Monoclinic Pb2ZrHfO6 from first principles

Pb2ZrHfO6 was built from Pb2ZrTiO6 (Pm; itself made from PbZrO3 by substitution) by replacing Ti by Hf, then relaxing it anew from a structure of space group Pm.

Method
PBEsol: plane-wave DFT (VASP), gave the structure
HSE06@PBE: hybrid DFT (GPAW), at the PBEsol geometry
MACE-MPA-0+D3(BJ): machine-learned potential, relaxed for itself

Computing times, on virtual CPUs of a shared server
Method | k-points | One run
PBEsol (VASP) | 6×6×3 | not given
HSE06@PBE (GPAW) | 3×3×2 | 3.3 min on 2 CPUs
MACE-MPA-0+D3(BJ) | n/a | under 1 s on 1 CPU
One run is the wall time to compute the 10-atom cell from scratch, at fixed geometry with those k-points, plus any analysis of its bands, orbitals and charges, which differs between methods.

The HSE06@PBE k-mesh misses a band edge, which was reached by a step of 0.57 eV along the PBEsol bands. Spin-orbit coupling is left out of the properties listed below, though the crystal holds Pb.

Structure
Monoclinic, Pm (No. 6), with a = 4.167 Å, b = 4.107 Å, c = 8.340 Å, β = 91.2°
O 1b (0.028, 1/2, 0.719), 1b (0.558, 1/2, 0.988), 1a (0.558, 0, 0.721), 1b (0.029, 1/2, 0.221), 1b (0.560, 1/2, 0.484), 1a (0.553, 0, 0.223)
Hf 1b (0.511, 1/2, 0.244)
Zr 1b (0.509, 1/2, 0.746)
Pb 1a (0.952, 0, 0.521), 1a (0.956, 0, 0.025)

Hf has 6 O at 2.00 to 2.17 Å; Zr has 6 O at 2.01 to 2.20 Å; Pb has 5 O at 2.37 to 2.65 Å.

Properties
Method | Band gap (eV) | Formation energy (eV/atom) | Volume per atom (Å³) | Harmonic-mean hole mass (m_e)
PBEsol | 2.58 | −2.612 | 14.27 | 0.57
HSE06@PBE | 3.74 | n/a | n/a | n/a
MACE-MPA-0+D3(BJ) | n/a | −2.711 | 14.65 | n/a

In PBEsol the gap is indirect; the valence edge is mainly O p and Pb s; the conduction edge is mainly Pb p.

Stability
At 0 K, MACE-MPA-0+D3(BJ) finds it unstable, with imaginary vibration at the zone centre (down to 58i cm⁻¹).